Relaxed structures from a DFT study of interstitial B in HfO2 (P42/nmc)

They can include metastable forms and reference structures, such as a clean host or a free molecule. Learned potentials proposed many of the starting structures, and made any amorphous part.

A periodic cell (BHf20O40, charge -1), relaxed in HSE06:
61
Lattice="3.5764 7.1528 -5.2019 3.5764 7.1528 5.2019 7.1528 -3.5764 -5.2019" pbc="T T T"
O 9.914 2.531 -8.118
O 8.166 4.658 -7.434
Hf 6.384 4.569 -6.494
Hf 9.906 4.645 -6.411
O 13.045 9.791 -5.624
O 9.853 2.78 -5.496
O 6.126 2.839 -5.447
O 6.23 6.333 -5.448
O 9.616 6.45 -5.403
O 8.002 1.045 -5.001
O 11.693 7.872 -5.003
O 4.353 4.675 -4.857
O 7.603 8.354 -4.853
O 7.308 -2.76 -4.788
O 7.992 4.529 -4.849
Hf 8.09 -0.957 -4.144
Hf 4.451 2.807 -4.002
B 6.378 8.326 -3.969
Hf 11.783 9.712 -4.004
Hf 7.944 6.455 -3.942
Hf 8.105 2.751 -3.835
Hf 11.464 6.263 -3.753
Hf 4.729 6.528 -3.844
Hf 8.403 9.993 -3.774
O 6.414 9.612 -3.184
O 6.257 2.363 -2.982
O 9.927 2.557 -2.931
O 9.663 5.98 -2.858
O 6.398 -0.897 -2.829
O 10.11 9.983 -2.757
O 6.385 5.833 -2.698
O 8.248 0.723 -2.445
O 11.581 7.977 -2.417
O 8.337 8.093 -2.419
O 8.142 11.502 -2.305
O 4.529 0.695 -2.211
O 4.456 4.099 -2.215
O 4.538 7.941 -2.214
O 7.96 3.996 -2.142
Hf 6.471 0.883 -1.501
Hf 6.473 8.012 -1.463
Hf 2.703 0.979 -1.408
Hf 2.685 4.619 -1.351
Hf 9.734 4.497 -1.28
Hf 6.358 11.673 -1.294
Hf 6.232 4.471 -1.161
Hf 9.914 8.191 -1.115
O 2.194 2.794 -0.652
O 6.54 9.803 -0.535
O 9.787 6.351 -0.276
O 6.246 2.528 -0.17
O 6.15 6.347 -0.246
O 4.456 4.485 0.296
O 8.109 8.041 0.27
O 4.322 8.191 0.314
O 7.9 4.508 0.373
Hf 4.514 6.395 1.263
Hf 8.139 6.298 1.4
O 6.223 9.546 2.078
O 6.252 6.247 2.339
O 4.408 7.951 2.94

A periodic cell (BHf20O40, charge -2, net moment 1 μB), relaxed in HSE06:
61
Lattice="3.5764 7.1528 -5.2019 3.5764 7.1528 5.2019 7.1528 -3.5764 -5.2019" pbc="T T T"
O 9.766 2.741 -8.08
O 7.965 4.422 -7.511
Hf 9.793 4.434 -6.603
Hf 6.199 4.551 -6.526
O 10.108 6.163 -5.609
O 9.9 2.635 -5.479
O 6.277 6.328 -5.475
O 13.305 9.813 -5.484
O 6.203 2.812 -5.421
O 4.44 4.561 -4.956
O 7.833 0.965 -4.884
O 8.111 4.488 -4.936
O 11.604 8.043 -4.896
O 8.462 7.891 -4.793
Hf 11.55 6.232 -3.958
Hf 7.914 2.727 -3.858
Hf 4.396 2.829 -3.919
Hf 4.386 6.343 -3.892
Hf 8.03 9.728 -3.939
Hf 11.558 9.866 -3.917
Hf 8.141 -0.887 -3.818
Hf 7.974 6.205 -3.809
O 6.257 -1.139 -2.975
O 2.623 2.549 -2.93
O 9.7 2.6 -2.892
O 9.811 6.07 -2.929
O 6.192 6.168 -2.906
O 6.136 2.673 -2.815
O 9.787 9.811 -2.793
O 6.307 9.916 -2.669
O 4.368 4.556 -2.397
O 4.551 0.617 -2.347
O 7.97 0.839 -2.324
O 7.949 4.412 -2.316
O 4.536 7.996 -2.315
O 8.013 7.982 -2.314
O 11.57 7.975 -2.326
O 8.011 11.751 -2.294
Hf 2.691 0.78 -1.552
Hf 2.606 4.407 -1.284
Hf 6.139 4.491 -1.289
Hf 6.196 11.644 -1.305
Hf 6.239 0.898 -1.218
Hf 9.764 4.516 -1.235
Hf 6.265 8.108 -1.212
Hf 9.81 8.169 -1.248
O 3.793 2.608 -0.832
O 6.45 6.268 -0.361
O 9.588 6.354 -0.388
O 6.387 2.704 -0.242
O 6.25 9.905 -0.203
B 2.608 2.49 -0.107
O 0.503 0.927 0.34
O 4.646 4.498 0.344
O 8.086 4.464 0.301
O 4.637 7.978 0.316
O 8.026 8.183 0.301
Hf 8.083 6.306 1.219
Hf 4.339 6.233 1.348
O 6.237 6.238 2.26
O 4.387 7.871 2.893

A periodic cell (BHf20O40, charge -3), relaxed in HSE06:
61
Lattice="3.5764 7.1528 -5.2019 3.5764 7.1528 5.2019 7.1528 -3.5764 -5.2019" pbc="T T T"
O 9.727 2.743 -8.079
O 7.959 4.443 -7.504
Hf 9.783 4.426 -6.61
Hf 6.175 4.584 -6.556
O 10.132 6.154 -5.608
O 9.898 2.632 -5.462
O 6.295 6.338 -5.484
O 13.305 9.792 -5.489
O 6.203 2.841 -5.436
O 4.447 4.572 -4.983
O 7.804 0.982 -4.909
O 8.134 4.495 -4.931
O 11.605 8.03 -4.901
O 8.471 7.906 -4.785
Hf 7.957 9.784 -3.973
Hf 8.179 -0.875 -3.892
Hf 7.925 2.74 -3.863
Hf 4.394 2.856 -3.924
Hf 11.55 6.232 -3.937
Hf 4.355 6.334 -3.87
Hf 11.523 9.852 -3.918
Hf 7.972 6.217 -3.811
O 6.286 -1.128 -2.963
O 2.625 2.562 -2.929
O 9.704 2.626 -2.881
O 9.81 6.036 -2.939
O 6.187 6.105 -2.938
O 6.131 2.683 -2.839
O 9.768 9.829 -2.798
O 6.266 9.826 -2.61
O 4.339 4.563 -2.411
O 4.551 0.592 -2.341
O 7.977 0.865 -2.347
O 7.956 4.401 -2.305
O 4.528 7.898 -2.27
O 8.008 7.941 -2.305
O 11.545 7.974 -2.334
O 7.97 11.711 -2.33
Hf 2.703 0.855 -1.492
Hf 2.585 4.377 -1.255
Hf 6.126 4.494 -1.313
Hf 6.171 11.634 -1.307
Hf 6.233 0.88 -1.229
Hf 9.764 4.511 -1.225
Hf 6.264 8.121 -1.195
Hf 9.79 8.194 -1.249
O 3.848 2.604 -0.857
O 6.516 6.266 -0.395
O 9.594 6.362 -0.392
O 6.431 2.698 -0.284
O 6.256 9.918 -0.177
B 2.618 2.544 -0.098
O 4.734 4.534 0.328
O 8.123 4.456 0.327
O 8.038 8.2 0.313
O 0.454 0.909 0.39
O 4.675 7.975 0.35
Hf 8.091 6.303 1.228
Hf 4.34 6.237 1.362
O 6.227 6.206 2.25
O 4.4 7.866 2.926

A periodic cell (BHf20O40, charge -2, net moment 1 μB), relaxed in HSE06:
61
Lattice="3.5764 7.1528 -5.2019 3.5764 7.1528 5.2019 7.1528 -3.5764 -5.2019" pbc="T T T"
O 9.886 2.538 -8.117
O 8.156 4.777 -7.368
Hf 6.373 4.584 -6.46
Hf 9.914 4.619 -6.424
O 13.077 9.758 -5.61
O 9.843 2.777 -5.495
O 6.133 2.838 -5.428
O 6.211 6.369 -5.449
O 9.645 6.415 -5.416
O 11.759 7.803 -5.094
O 8.008 1.059 -5.018
O 4.386 4.672 -4.857
O 7.574 8.392 -4.896
O 7.292 -2.749 -4.755
O 7.967 4.55 -4.807
Hf 8.102 -0.94 -4.156
Hf 4.426 2.792 -4.006
Hf 7.976 6.527 -3.959
B 6.373 8.357 -3.979
Hf 11.718 9.592 -4.04
Hf 4.734 6.537 -3.851
Hf 8.082 2.766 -3.835
Hf 11.351 6.281 -3.763
Hf 8.481 9.923 -3.76
O 6.43 9.639 -3.199
O 6.245 2.335 -2.998
O 9.913 2.55 -2.94
O 6.415 -0.893 -2.839
O 9.597 5.925 -2.818
O 6.402 5.86 -2.682
O 10.175 10.055 -2.695
O 8.252 0.723 -2.481
O 11.593 7.96 -2.423
O 8.309 8.131 -2.368
O 8.166 11.523 -2.317
O 4.532 0.7 -2.209
O 4.456 4.1 -2.223
O 4.542 7.935 -2.209
O 7.937 3.943 -2.107
Hf 6.479 0.868 -1.524
Hf 6.466 8.004 -1.456
Hf 2.689 0.993 -1.443
Hf 2.682 4.625 -1.361
Hf 6.366 11.659 -1.331
Hf 6.222 4.484 -1.151
Hf 9.707 4.475 -1.242
Hf 9.918 8.199 -1.106
O 2.17 2.802 -0.681
O 6.612 9.799 -0.565
O 9.793 6.355 -0.278
O 6.294 2.539 -0.216
O 6.171 6.349 -0.224
O 4.483 4.465 0.298
O 8.126 8.031 0.286
O 4.319 8.175 0.326
O 7.914 4.489 0.399
Hf 4.51 6.369 1.28
Hf 8.138 6.277 1.414
O 6.186 9.549 2.041
O 6.244 6.286 2.341
O 4.375 7.939 2.964

A periodic cell (BHf20O40, charge -3), relaxed in HSE06:
61
Lattice="3.5764 7.1528 -5.2019 3.5764 7.1528 5.2019 7.1528 -3.5764 -5.2019" pbc="T T T"
O 9.859 2.575 -8.128
O 7.984 4.108 -7.205
Hf 6.074 4.425 -6.563
Hf 9.769 4.438 -6.353
O 9.867 2.526 -5.452
O 9.888 6.281 -5.453
O 6.693 5.972 -5.353
O 6.392 2.714 -5.341
O 8.109 0.687 -4.984
O 4.394 4.435 -4.965
O 8.127 7.978 -4.927
O 11.489 8.119 -4.891
O 8.507 4.37 -4.554
Hf 8.148 2.473 -3.967
Hf 11.678 6.231 -4.045
Hf 7.983 9.857 -4.033
Hf 7.867 -1.12 -3.848
Hf 4.518 6.256 -3.794
Hf 11.56 9.919 -3.793
Hf 4.658 2.808 -3.728
Hf 8.095 6.199 -3.747
O 2.73 3.091 -3.164
O 6.216 9.588 -3.109
O 6.077 -1 -2.782
O 6.463 2.792 -2.776
O 9.855 2.79 -2.806
O 6.255 6.334 -2.786
O 9.992 6.317 -2.807
O 9.665 9.854 -2.794
O 8.064 0.873 -2.364
O 4.513 1.021 -2.416
O 4.6 4.498 -2.268
O 4.374 8.009 -2.285
O 8.078 7.965 -2.322
O 11.562 8.223 -2.299
O 7.857 11.599 -2.35
O 8.091 4.847 -2.024
Hf 2.667 4.419 -1.44
Hf 10.052 4.577 -1.428
Hf 6.247 8.163 -1.418
Hf 9.828 8.09 -1.306
Hf 6.29 0.924 -1.212
Hf 6.163 11.895 -1.173
Hf 2.765 0.665 -1.149
Hf 6.341 4.578 -1.101
O 3.141 2.684 -0.577
O 5.898 9.945 -0.547
O 9.226 2.907 -0.325
O 6.203 2.696 -0.235
O 9.551 6.37 -0.205
O 6.254 6.476 -0.183
B 0.928 0.823 0.08
O 4.344 8.005 0.207
O 7.917 8.35 0.222
O 4.656 4.568 0.359
O 7.616 4.62 0.661
Hf 7.992 6.517 1.221
Hf 4.517 6.326 1.34
O 6.297 6.169 2.477
O 4.747 8.21 2.597
O 4.459 6.762 4.481

A periodic cell (BHf20O40, charge +3), relaxed in DD-RSH-CAM:
61
Lattice="3.5764 7.1528 -5.2019 3.5764 7.1528 5.2019 7.1528 -3.5764 -5.2019" pbc="T T T"
O 9.806 2.644 -8.021
O 8.055 4.491 -7.599
Hf 6.23 4.441 -6.546
Hf 9.809 4.5 -6.466
O 6.261 6.158 -5.595
O 6.239 2.685 -5.416
O 9.86 2.675 -5.417
O 9.717 6.381 -5.43
O 13.628 10.017 -5.395
O 8.012 0.925 -4.995
O 8.087 4.436 -4.994
O 11.706 8.156 -5.021
O 4.41 4.426 -4.945
O 5.018 8.045 -4.689
O 7.504 8.046 -4.688
Hf 8.05 2.68 -4.007
Hf 7.956 -0.809 -3.929
Hf 4.56 2.612 -3.887
Hf 4.387 6.163 -3.885
Hf 8.142 6.17 -3.929
Hf 11.696 6.345 -3.924
B 6.261 8.046 -3.906
Hf 8.135 9.928 -3.885
Hf 11.627 9.835 -3.806
O 6.261 6.804 -3.125
O 6.26 9.289 -3.125
O 6.216 -0.83 -2.87
O 2.734 2.704 -2.946
O 9.881 6.197 -2.87
O 6.371 2.601 -2.793
O 9.729 2.763 -2.793
O 9.87 9.872 -2.819
O 8.232 0.679 -2.419
O 4.596 4.59 -2.384
O 7.867 4.686 -2.415
O 11.621 8.025 -2.397
O 7.927 11.502 -2.384
O 4.507 0.933 -2.258
O 8.149 8.045 -2.217
O 4.372 8.052 -2.219
Hf 6.403 0.848 -1.463
Hf 9.696 4.516 -1.465
Hf 2.685 0.893 -1.371
Hf 2.717 4.496 -1.346
Hf 9.867 8.013 -1.267
Hf 6.262 8.047 -1.241
Hf 6.214 4.328 -1.15
Hf 6.308 11.765 -1.149
O 2.687 2.78 -0.394
O 6.295 6.225 -0.352
O 6.222 9.868 -0.354
O 6.046 2.5 -0.194
O 9.957 6.134 -0.227
O 7.966 4.362 0.182
O 4.535 4.513 0.259
O 8.068 7.997 0.333
O 4.448 8.097 0.333
Hf 7.979 6.172 1.279
Hf 4.387 6.328 1.312
O 6.212 6.235 2.258
O 4.44 8.01 2.944

A periodic cell (BHf20O40, charge +2, net moment 1 μB), relaxed in DD-RSH-CAM:
61
Lattice="3.5764 7.1528 -5.2019 3.5764 7.1528 5.2019 7.1528 -3.5764 -5.2019" pbc="T T T"
O 9.666 2.604 -7.988
O 8.081 4.606 -7.581
Hf 6.254 4.435 -6.552
Hf 9.804 4.475 -6.466
O 6.544 6.16 -5.644
O 9.974 2.649 -5.434
O 6.124 2.713 -5.435
O 9.747 6.331 -5.394
O 13.572 10.095 -5.279
O 7.971 1.065 -5.028
O 8.127 4.298 -5.028
O 4.48 4.617 -5
O 11.766 8.023 -5.016
O 5.03 7.966 -4.692
O 7.491 8.126 -4.692
Hf 8.041 -0.729 -4.104
Hf 4.459 2.739 -4.091
Hf 8.057 6.093 -4.103
Hf 11.626 9.835 -4.034
B 6.261 8.046 -3.907
Hf 8.05 2.681 -3.779
Hf 4.306 6.25 -3.709
Hf 11.569 6.245 -3.722
Hf 8.215 9.843 -3.709
O 6.34 6.815 -3.122
O 6.181 9.276 -3.122
O 2.765 2.601 -2.952
O 6.407 -0.901 -2.813
O 6.237 2.542 -2.797
O 9.862 2.824 -2.797
O 9.691 6.266 -2.814
O 10.009 9.912 -2.787
O 8.31 0.735 -2.535
O 7.79 4.628 -2.535
O 4.547 4.559 -2.42
O 11.593 7.908 -2.377
O 7.975 11.533 -2.42
O 4.574 0.692 -2.175
O 4.376 7.764 -2.169
O 8.146 8.329 -2.171
Hf 6.515 0.838 -1.445
Hf 2.684 0.893 -1.408
Hf 2.691 4.504 -1.35
Hf 9.584 4.526 -1.444
Hf 9.87 8.04 -1.263
Hf 6.206 4.218 -1.167
Hf 6.261 8.047 -1.203
Hf 6.316 11.875 -1.166
O 2.403 2.779 -0.441
O 6.059 6.157 -0.437
O 6.463 9.935 -0.437
O 9.927 6.185 -0.191
O 6.102 2.421 -0.078
O 4.465 4.323 0.201
O 7.908 4.494 0.185
O 7.968 7.966 0.341
O 4.554 8.127 0.342
Hf 4.488 6.2 1.112
Hf 8.106 6.272 1.479
O 6.181 6.341 2.25
O 4.372 8.25 3.029

A periodic cell (BHf20O40, charge +1), relaxed in DD-RSH-CAM:
61
Lattice="3.5764 7.1528 -5.2019 3.5764 7.1528 5.2019 7.1528 -3.5764 -5.2019" pbc="T T T"
O 9.56 2.656 -7.989
O 7.914 4.54 -7.576
Hf 9.659 4.412 -6.524
Hf 6.142 4.467 -6.518
O 6.211 2.674 -5.533
O 6.413 6.405 -5.547
O 9.909 2.661 -5.432
O 9.994 6.103 -5.446
O 13.496 9.865 -5.443
O 8.043 0.96 -4.96
O 8.025 4.475 -4.997
O 4.525 4.49 -4.909
O 11.747 7.966 -4.933
O 8.739 8.067 -4.855
O 4.81 7.946 -4.667
B 6.123 7.406 -4.364
Hf 4.486 2.601 -3.991
Hf 11.408 9.79 -3.954
Hf 7.981 -0.782 -3.908
Hf 7.999 2.751 -3.909
Hf 8.145 6.318 -3.949
Hf 7.809 9.56 -3.889
Hf 4.121 6.142 -3.763
Hf 11.598 6.195 -3.84
O 6.128 6.485 -3.212
O 2.721 2.726 -2.872
O 6.22 2.817 -2.946
O 9.771 2.866 -2.885
O 9.693 9.88 -2.908
O 6.24 -0.913 -2.838
O 9.81 6.244 -2.823
O 6.115 9.77 -2.762
O 8.08 0.919 -2.409
O 7.92 4.635 -2.396
O 4.521 0.961 -2.329
O 4.388 4.651 -2.279
O 7.992 7.988 -2.303
O 11.53 7.989 -2.345
O 7.942 11.761 -2.304
O 4.318 7.837 -2.185
Hf 2.68 1.019 -1.466
Hf 9.674 4.46 -1.379
Hf 6.32 0.776 -1.31
Hf 6.176 4.37 -1.289
Hf 2.561 4.488 -1.311
Hf 6.124 8.018 -1.268
Hf 9.77 7.978 -1.285
Hf 6.221 11.592 -1.229
O 6.641 2.648 -0.478
O 6.33 6.191 -0.382
O 2.693 2.736 -0.264
O 6.419 9.799 -0.273
O 10.033 6.167 -0.247
O 4.609 4.315 0.317
O 8.128 4.47 0.26
O 8.177 7.95 0.284
O 4.723 7.99 0.426
Hf 4.42 6.122 1.268
Hf 7.982 6.189 1.307
O 6.205 6.356 2.286
O 4.423 8.203 3.014

A periodic cell (BHf20O40, net moment 1 μB), relaxed in DD-RSH-CAM:
61
Lattice="3.5764 7.1528 -5.2019 3.5764 7.1528 5.2019 7.1528 -3.5764 -5.2019" pbc="T T T"
O 9.894 2.574 -8.098
O 8.132 4.665 -7.42
Hf 6.353 4.551 -6.473
Hf 9.89 4.6 -6.433
O 13.118 9.829 -5.573
O 9.848 2.758 -5.478
O 6.245 6.328 -5.46
O 6.128 2.803 -5.449
O 9.634 6.419 -5.41
O 7.978 1.032 -4.996
O 11.691 7.907 -5.011
O 7.553 -2.732 -4.911
O 4.381 4.654 -4.874
O 7.986 4.508 -4.835
O 7.607 8.333 -4.813
Hf 8.033 -0.871 -4.126
Hf 4.466 2.794 -3.998
Hf 11.77 9.728 -3.999
Hf 7.96 6.396 -3.943
B 6.438 8.355 -3.936
Hf 8.105 2.738 -3.819
Hf 11.485 6.262 -3.786
Hf 4.708 6.486 -3.829
Hf 8.398 10.007 -3.78
O 6.392 9.613 -3.219
O 6.263 2.406 -2.942
O 9.927 2.557 -2.907
O 9.685 6.037 -2.856
O 6.373 -0.899 -2.844
O 10.088 9.937 -2.755
O 6.372 5.859 -2.723
O 8.232 0.731 -2.439
O 11.595 7.959 -2.409
O 8.245 8.084 -2.375
O 8.13 11.491 -2.306
O 4.517 0.71 -2.204
O 7.995 4.047 -2.152
O 4.453 4.155 -2.239
O 4.513 7.927 -2.224
Hf 6.45 0.875 -1.484
Hf 2.679 0.953 -1.446
Hf 6.408 8.017 -1.371
Hf 9.779 4.51 -1.287
Hf 2.682 4.59 -1.346
Hf 6.352 11.701 -1.277
Hf 6.242 4.452 -1.192
Hf 9.889 8.17 -1.162
O 2.229 2.756 -0.608
O 6.517 9.822 -0.531
O 9.802 6.337 -0.261
O 6.24 2.537 -0.177
O 6.166 6.313 -0.244
O 4.458 4.479 0.285
O 8.08 8.032 0.287
O 4.367 8.18 0.27
O 7.921 4.5 0.379
Hf 4.492 6.383 1.243
Hf 8.093 6.284 1.404
O 6.235 9.575 2.091
O 6.224 6.262 2.338
O 4.406 7.989 2.855

A periodic cell (BHf20O40, charge -1), relaxed in DD-RSH-CAM:
61
Lattice="3.5764 7.1528 -5.2019 3.5764 7.1528 5.2019 7.1528 -3.5764 -5.2019" pbc="T T T"
O 9.908 2.529 -8.122
O 8.165 4.662 -7.429
Hf 6.382 4.565 -6.496
Hf 9.906 4.639 -6.411
O 13.049 9.791 -5.624
O 6.127 2.835 -5.452
O 9.856 2.777 -5.5
O 6.233 6.329 -5.45
O 9.62 6.444 -5.407
O 7.999 1.047 -5
O 11.689 7.878 -4.996
O 4.355 4.669 -4.858
O 7.31 -2.758 -4.786
O 7.991 4.524 -4.848
O 7.604 8.348 -4.845
Hf 8.086 -0.953 -4.146
Hf 4.455 2.805 -4.003
B 6.383 8.328 -3.97
Hf 11.779 9.718 -4.008
Hf 7.946 6.444 -3.938
Hf 8.105 2.749 -3.832
Hf 11.471 6.265 -3.755
Hf 4.725 6.524 -3.848
Hf 8.4 9.993 -3.777
O 6.413 9.608 -3.189
O 6.26 2.366 -2.981
O 9.929 2.56 -2.933
O 9.671 5.984 -2.862
O 6.396 -0.894 -2.83
O 10.104 9.983 -2.766
O 6.38 5.83 -2.702
O 8.244 0.729 -2.435
O 11.58 7.978 -2.413
O 8.331 8.092 -2.411
O 8.14 11.499 -2.303
O 4.528 0.696 -2.21
O 4.455 4.104 -2.213
O 4.534 7.935 -2.213
O 7.965 4.004 -2.141
Hf 6.463 0.882 -1.499
Hf 6.466 8.012 -1.461
Hf 2.702 0.979 -1.405
Hf 2.683 4.619 -1.353
Hf 9.74 4.498 -1.279
Hf 6.356 11.673 -1.293
Hf 6.234 4.474 -1.165
Hf 9.912 8.187 -1.118
O 2.197 2.797 -0.651
O 6.54 9.804 -0.538
O 9.791 6.352 -0.276
O 6.245 2.533 -0.175
O 6.15 6.349 -0.249
O 4.466 4.487 0.299
O 8.111 8.041 0.275
O 4.315 8.189 0.321
O 7.905 4.513 0.371
Hf 4.515 6.392 1.263
Hf 8.137 6.297 1.403
O 6.227 9.55 2.08
O 6.253 6.248 2.337
O 4.413 7.955 2.94

A periodic cell (BHf20O40, charge -2, net moment 1 μB), relaxed in DD-RSH-CAM:
61
Lattice="3.5764 7.1528 -5.2019 3.5764 7.1528 5.2019 7.1528 -3.5764 -5.2019" pbc="T T T"
O 9.767 2.744 -8.085
O 7.964 4.417 -7.507
Hf 9.791 4.435 -6.603
Hf 6.199 4.547 -6.526
O 10.107 6.163 -5.609
O 9.903 2.637 -5.485
O 6.279 6.324 -5.486
O 13.301 9.81 -5.489
O 6.201 2.811 -5.426
O 4.438 4.56 -4.952
O 7.825 0.969 -4.875
O 8.108 4.488 -4.928
O 11.602 8.043 -4.894
O 8.464 7.894 -4.791
Hf 11.552 6.232 -3.959
Hf 7.914 2.727 -3.856
Hf 4.398 2.826 -3.923
Hf 4.388 6.341 -3.892
Hf 8.032 9.731 -3.941
Hf 11.559 9.866 -3.92
Hf 8.13 -0.888 -3.81
Hf 7.979 6.207 -3.809
O 6.251 -1.139 -2.972
O 2.625 2.549 -2.936
O 9.701 2.595 -2.899
O 9.814 6.069 -2.931
O 6.195 6.169 -2.912
O 6.136 2.677 -2.819
O 9.788 9.809 -2.798
O 6.302 9.919 -2.67
O 4.373 4.555 -2.396
O 4.554 0.617 -2.347
O 7.966 0.839 -2.315
O 7.953 4.414 -2.311
O 4.533 7.996 -2.31
O 8.014 7.987 -2.31
O 11.573 7.98 -2.321
O 8.013 11.753 -2.291
Hf 2.696 0.777 -1.559
Hf 2.613 4.414 -1.291
Hf 6.144 4.491 -1.29
Hf 6.197 11.642 -1.308
Hf 6.237 0.898 -1.212
Hf 9.768 4.513 -1.231
Hf 6.265 8.108 -1.213
Hf 9.812 8.167 -1.246
O 3.784 2.61 -0.83
O 6.449 6.269 -0.365
O 9.585 6.353 -0.387
O 6.386 2.705 -0.244
O 6.251 9.905 -0.206
B 2.602 2.491 -0.109
O 4.649 4.5 0.344
O 8.087 4.464 0.304
O 4.638 7.979 0.32
O 8.024 8.181 0.301
O 0.494 0.923 0.351
Hf 8.082 6.306 1.217
Hf 4.342 6.233 1.349
O 6.239 6.238 2.258
O 4.388 7.867 2.896

A periodic cell (BHf20O40, charge -3), relaxed in DD-RSH-CAM:
61
Lattice="3.5764 7.1528 -5.2019 3.5764 7.1528 5.2019 7.1528 -3.5764 -5.2019" pbc="T T T"
O 9.728 2.746 -8.084
O 7.959 4.44 -7.5
Hf 9.781 4.427 -6.61
Hf 6.176 4.58 -6.556
O 10.131 6.155 -5.609
O 9.9 2.634 -5.468
O 6.298 6.334 -5.495
O 13.304 9.79 -5.494
O 6.201 2.839 -5.44
O 4.445 4.571 -4.979
O 7.798 0.986 -4.901
O 8.132 4.494 -4.923
O 11.605 8.031 -4.898
O 7.602 -2.671 -4.804
O 8.471 7.907 -4.784
Hf 7.96 9.786 -3.976
Hf 8.169 -0.875 -3.884
Hf 7.926 2.74 -3.861
Hf 4.395 2.853 -3.928
Hf 11.552 6.232 -3.94
Hf 4.357 6.332 -3.868
Hf 11.525 9.853 -3.921
Hf 7.975 6.218 -3.81
O 6.279 -1.127 -2.961
O 2.627 2.562 -2.934
O 9.705 2.621 -2.888
O 9.813 6.035 -2.941
O 6.189 6.106 -2.943
O 6.132 2.689 -2.842
O 9.77 9.826 -2.802
O 6.262 9.828 -2.609
O 4.343 4.561 -2.411
O 4.554 0.593 -2.341
O 7.974 0.865 -2.338
O 7.959 4.402 -2.301
O 4.525 7.897 -2.265
O 8.009 7.944 -2.301
O 11.546 7.978 -2.33
O 7.971 11.714 -2.327
Hf 2.706 0.852 -1.502
Hf 2.589 4.384 -1.262
Hf 6.131 4.496 -1.313
Hf 6.173 11.633 -1.308
Hf 6.232 0.881 -1.224
Hf 9.767 4.51 -1.221
Hf 6.264 8.122 -1.196
Hf 9.793 8.191 -1.246
O 3.84 2.604 -0.855
O 6.514 6.267 -0.398
O 9.592 6.361 -0.391
O 6.43 2.699 -0.285
O 6.257 9.918 -0.18
B 2.612 2.545 -0.1
O 4.736 4.535 0.326
O 8.123 4.457 0.33
O 8.036 8.199 0.313
O 4.676 7.977 0.354
Hf 8.089 6.303 1.227
Hf 4.342 6.236 1.362
O 6.228 6.204 2.248
O 4.399 7.862 2.926

A periodic cell (BHf20O40, charge -2, net moment 1 μB), relaxed in DD-RSH-CAM:
61
Lattice="3.5764 7.1528 -5.2019 3.5764 7.1528 5.2019 7.1528 -3.5764 -5.2019" pbc="T T T"
O 9.881 2.535 -8.12
O 8.155 4.778 -7.365
Hf 6.371 4.58 -6.462
Hf 9.913 4.613 -6.424
O 13.08 9.761 -5.612
O 9.846 2.772 -5.5
O 6.214 6.364 -5.451
O 6.134 2.834 -5.434
O 9.652 6.406 -5.421
O 11.757 7.814 -5.087
O 8.004 1.061 -5.018
O 4.388 4.667 -4.858
O 7.572 8.385 -4.888
O 7.295 -2.748 -4.754
O 7.967 4.544 -4.807
Hf 8.096 -0.936 -4.158
Hf 4.431 2.79 -4.008
Hf 7.981 6.517 -3.954
B 6.375 8.358 -3.979
Hf 11.717 9.603 -4.043
Hf 4.731 6.534 -3.855
Hf 8.083 2.763 -3.832
Hf 11.361 6.283 -3.767
Hf 8.475 9.921 -3.763
O 6.426 9.634 -3.204
O 6.248 2.337 -2.997
O 9.914 2.55 -2.943
O 6.412 -0.889 -2.84
O 9.609 5.928 -2.823
O 6.397 5.859 -2.684
O 10.167 10.057 -2.705
O 8.246 0.728 -2.471
O 11.594 7.963 -2.421
O 8.3 8.13 -2.357
O 8.162 11.521 -2.313
O 4.531 0.701 -2.206
O 4.455 4.105 -2.221
O 4.538 7.928 -2.208
O 7.943 3.951 -2.108
Hf 6.472 0.867 -1.519
Hf 6.458 8.004 -1.454
Hf 2.687 0.992 -1.439
Hf 2.68 4.623 -1.363
Hf 6.362 11.659 -1.328
Hf 6.225 4.487 -1.155
Hf 9.713 4.477 -1.242
Hf 9.915 8.195 -1.11
O 2.172 2.804 -0.68
O 6.609 9.801 -0.566
O 9.797 6.357 -0.279
O 6.295 2.547 -0.22
O 6.169 6.35 -0.227
O 4.495 4.467 0.301
O 8.128 8.032 0.291
O 4.311 8.172 0.333
O 7.921 4.496 0.394
Hf 4.511 6.365 1.28
Hf 8.136 6.278 1.418
O 6.191 9.552 2.044
O 6.245 6.287 2.339
O 4.38 7.94 2.964

A periodic cell (BHf20O40, charge -3), relaxed in DD-RSH-CAM:
61
Lattice="3.5764 7.1528 -5.2019 3.5764 7.1528 5.2019 7.1528 -3.5764 -5.2019" pbc="T T T"
O 9.86 2.57 -8.127
O 7.991 4.111 -7.211
Hf 6.085 4.427 -6.563
Hf 9.774 4.44 -6.351
O 9.864 2.53 -5.454
O 9.89 6.281 -5.456
O 6.695 5.979 -5.362
O 6.387 2.713 -5.35
O 8.106 0.697 -4.975
O 4.401 4.437 -4.959
O 8.127 7.981 -4.927
O 11.488 8.114 -4.89
O 8.502 4.373 -4.559
Hf 8.143 2.481 -3.966
Hf 11.673 6.229 -4.042
Hf 7.988 9.856 -4.034
Hf 7.875 -1.107 -3.84
Hf 8.089 6.202 -3.751
Hf 4.517 6.255 -3.79
Hf 11.565 9.914 -3.796
Hf 4.649 2.803 -3.732
O 2.726 3.088 -3.159
O 6.223 9.593 -3.101
O 6.083 -0.995 -2.787
O 6.454 2.788 -2.786
O 9.857 2.783 -2.811
O 6.254 6.333 -2.788
O 9.984 6.311 -2.811
O 9.671 9.855 -2.8
O 8.062 0.883 -2.355
O 4.515 1.017 -2.413
O 4.598 4.495 -2.267
O 4.377 8.013 -2.279
O 8.077 7.965 -2.319
O 11.561 8.22 -2.295
O 7.867 11.604 -2.34
O 8.084 4.844 -2.029
Hf 2.666 4.421 -1.438
Hf 10.042 4.57 -1.429
Hf 6.248 8.159 -1.416
Hf 9.827 8.088 -1.308
Hf 2.762 0.671 -1.157
Hf 6.288 0.925 -1.209
Hf 6.168 11.885 -1.177
Hf 6.337 4.575 -1.1
O 3.145 2.69 -0.574
O 5.899 9.94 -0.541
O 9.229 2.893 -0.33
O 6.203 2.695 -0.238
O 9.549 6.375 -0.211
O 6.256 6.472 -0.185
B 0.924 0.829 0.084
O 4.344 8.005 0.21
O 7.917 8.342 0.229
O 4.658 4.568 0.364
O 7.621 4.614 0.654
Hf 7.997 6.508 1.219
Hf 4.517 6.326 1.339
O 6.296 6.175 2.472
O 4.735 8.206 2.596
O 4.459 6.773 4.49
